Relaxed structures: FeCo2Ga

One point defect at a time was put into FeCo2Ga: Fe vacancy; Fe-on-Co antisite; Ga-on-Co antisite. The perfect cell has 32 atoms. Its lattice was held, and the atoms relaxed.

A neutral Fe vacancy in FeCo2Ga (P4/mmm), 32-atom cell, spin-polarized, relaxed in PBEsol:
{"group": "I4/mmm", "cell": {"a": 7.882, "c": 11.57}, "sites": [["Co", "16n", 0, 0.2488, 0.3767], ["Co", "16n", 0, 0.2505, 0.127], ["Fe", "2b", 0, 0, 0.5], ["Fe", "4c", 0, 0.5, 0], ["Fe", "4d", 0, 0.5, 0.25], ["Fe", "4e", 0, 0, 0.2478], ["Ga", "8f", 0.25, 0.25, 0.25], ["Ga", "8h", 0.2456, 0.2456, 0]]}

A neutral Fe vacancy in FeCo2Ga (P4/mmm), 32-atom cell, spin-polarized, relaxed in r2SCAN (doubtful):
{"group": "I4/mmm", "cell": {"a": 7.97, "c": 11.569}, "sites": [["Co", "16n", 0, 0.2418, 0.1238], ["Co", "16n", 0, 0.2516, 0.3754], ["Fe", "2b", 0, 0, 0.5], ["Fe", "4c", 0, 0.5, 0], ["Fe", "4d", 0, 0.5, 0.25], ["Fe", "4e", 0, 0, 0.2542], ["Ga", "8f", 0.25, 0.25, 0.25], ["Ga", "8h", 0.2499, 0.2499, 0]]}

A neutral Fe-on-Co antisite in FeCo2Ga (P4/mmm), 32-atom cell, spin-polarized, relaxed in PBEsol:
{"group": "Immm", "cell": {"a": 7.882, "b": 7.882, "c": 11.57}, "sites": [["Co", "2b", 0, 0.5, 0.5], ["Co", "2c", 0, 0, 0.5], ["Co", "2d", 0, 0.5, 0], ["Co", "4i", 0, 0, 0.2504], ["Co", "4j", 0, 0.5, 0.25], ["Co", "8k", 0.25, 0.25, 0.25], ["Co", "8n", 0.2496, 0.2487, 0.5], ["Fe", "2a", 0, 0, 0], ["Fe", "8m", 0.2487, 0, 0.1242], ["Fe", "8m", 0.2499, 0.5, 0.1252], ["Ga", "8l", 0, 0.2502, 0.375], ["Ga", "8l", 0, 0.2503, 0.1253]]}

A neutral Fe-on-Co antisite in FeCo2Ga (P4/mmm), 32-atom cell, spin-polarized, relaxed in r2SCAN:
{"group": "Immm", "cell": {"a": 7.97, "b": 7.97, "c": 11.569}, "sites": [["Co", "2a", 0, 0, 0], ["Co", "2c", 0, 0, 0.5], ["Co", "2d", 0, 0.5, 0], ["Co", "4i", 0, 0, 0.2493], ["Co", "4j", 0, 0.5, 0.2501], ["Co", "8k", 0.25, 0.25, 0.25], ["Co", "8n", 0.2461, 0.2534, 0.5], ["Fe", "2b", 0, 0.5, 0.5], ["Fe", "8m", 0.2484, 0, 0.1267], ["Fe", "8m", 0.2497, 0.5, 0.1247], ["Ga", "8l", 0, 0.2454, 0.3719], ["Ga", "8l", 0, 0.2504, 0.1243]]}

A neutral Ga-on-Co antisite in FeCo2Ga (P4/mmm), 32-atom cell, spin-polarized, relaxed in PBEsol:
{"group": "Immm", "cell": {"a": 7.882, "b": 7.882, "c": 11.57}, "sites": [["Co", "2a", 0, 0, 0], ["Co", "2c", 0, 0, 0.5], ["Co", "2d", 0, 0.5, 0], ["Co", "4i", 0, 0, 0.245], ["Co", "4j", 0, 0.5, 0.25], ["Co", "8k", 0.25, 0.25, 0.25], ["Co", "8n", 0.2476, 0.2509, 0.5], ["Fe", "8m", 0.2487, 0, 0.126], ["Fe", "8m", 0.2496, 0.5, 0.1251], ["Ga", "2b", 0, 0.5, 0.5], ["Ga", "8l", 0, 0.2395, 0.3698], ["Ga", "8l", 0, 0.2513, 0.1236]]}

A neutral Ga-on-Co antisite in FeCo2Ga (P4/mmm), 32-atom cell, spin-polarized, relaxed in r2SCAN:
{"group": "Immm", "cell": {"a": 7.97, "b": 7.97, "c": 11.569}, "sites": [["Co", "2b", 0, 0.5, 0.5], ["Co", "2c", 0, 0, 0.5], ["Co", "2d", 0, 0.5, 0], ["Co", "4i", 0, 0, 0.25], ["Co", "4j", 0, 0.5, 0.2548], ["Co", "8k", 0.25, 0.25, 0.25], ["Co", "8n", 0.2455, 0.2482, 0], ["Fe", "8m", 0.2467, 0.5, 0.3726], ["Fe", "8m", 0.2493, 0, 0.3752], ["Ga", "2a", 0, 0, 0], ["Ga", "8l", 0, 0.2485, 0.3768], ["Ga", "8l", 0, 0.2609, 0.131]]}
